Relaxed structures: TiRe

In TiRe, a fraction x of the Re atoms was replaced by Fe. Every composition used one cell of 8 atoms with 4 of these sites, and the atoms and the lattice relaxed.

Ti2FeRe (P4/mmm), relaxed in PBEsol (VASP):
{"group": "P4/mmm", "cell": {"a": 4.258, "c": 3.016}, "sites": [["Fe", "1a", 0, 0, 0], ["Re", "1c", 0.5, 0.5, 0], ["Ti", "2e", 0, 0.5, 0.5]]}

Ti2FeRe (P4/mmm), relaxed in LDA (GPAW):
{"group": "P4/mmm", "cell": {"a": 4.22, "c": 2.99}, "sites": [["Fe", "1a", 0, 0, 0], ["Re", "1c", 0.5, 0.5, 0], ["Ti", "2e", 0, 0.5, 0.5]]}

TiFe (Pm-3m), relaxed in PBEsol (VASP):
{"group": "Pm-3m", "cell": {"a": 2.913}, "sites": [["Fe", "1a", 0, 0, 0], ["Ti", "1b", 0.5, 0.5, 0.5]]}
